Ba2FeO3 (Immm)

Ba2FeO3 was built from Sr2FeO3 (Immm) by replacing Sr by Ba.

We optimised the atoms and lattice with plane-wave PBEsol in our DFT code, keeping the symmetry. We then ran r2SCAN+SOC (VASP) on the result. For comparison we relaxed it with the machine-learned potential PET-OMat-S.

Computing times, on virtual CPUs of a shared AMD EPYC server
Method | k-points | One run
PBEsol (our DFT code) | 10×10×10 | 1.9 min on 1 CPU
r2SCAN+SOC (VASP) | 10×10×10 | not given
r2SCAN (our DFT code) | 10×10×10 | 89 s on 1 CPU
r2SCAN-L (VASP) | 10×10×10 | not given
HISS (our DFT code) | 8×8×8 | 55 s on 8 CPUs
HSE06 (our DFT code) | 8×8×8 | 48 s on 8 CPUs
PET-OMat-S | n/a | under 1 s on 1 CPU
One run is the wall time to compute the 6-atom cell from scratch, at fixed geometry with those k-points, plus any analysis of its bands, orbitals and charges, which differs between methods.

PBEsol often misses the gap of magnetic compounds like this one. Bulk Ba2FeO3 was computed with parallel spins. At its relaxed geometry under PBEsol, the lower of two antiparallel starts ends within 15 meV per magnetic atom, so the true order is left open.

The crystal is orthorhombic (Immm). Its primitive cell in POSCAR format:
Ba2FeO3
1.0
-3.9113 0 0
0 3.9234 0
1.9556 -1.9617 -6.4178
O Fe Ba
3 1 2
Direct
0 0.5 0
0.8547 0.8547 0.7094
0.1453 0.1453 0.2906
0 0 0
0.6427 0.6427 0.2854
0.3573 0.3573 0.7146

At 0 K, PBEsol finds no imaginary vibration at the zone centre, though r2SCAN in our DFT code finds it unstable, with imaginary vibration at the zone centre (down to 44i cm⁻¹).

Method | Formation energy (eV/atom) | Spin moment per atom (μB) | Volume per atom (Å³) | Bulk modulus (GPa)
PBEsol | −2.189 | 0.44 | 16.41 | 95
r2SCAN+SOC | n/a | 0.50 | n/a | n/a
PET-OMat-S | n/a | n/a | 18.21 | 74

It has no band gap in PBEsol, and the states at the Fermi level are mainly Fe d. The hybrid HSE06 in our DFT code disagrees on the spin moment per atom, giving 0.67 μB. The hybrid HISS in our DFT code disagrees on the spin moment per atom, giving 0.67 μB. PBEsol+DMFT in the program w2dynamics has no result, as its Monte Carlo chains stayed in different states.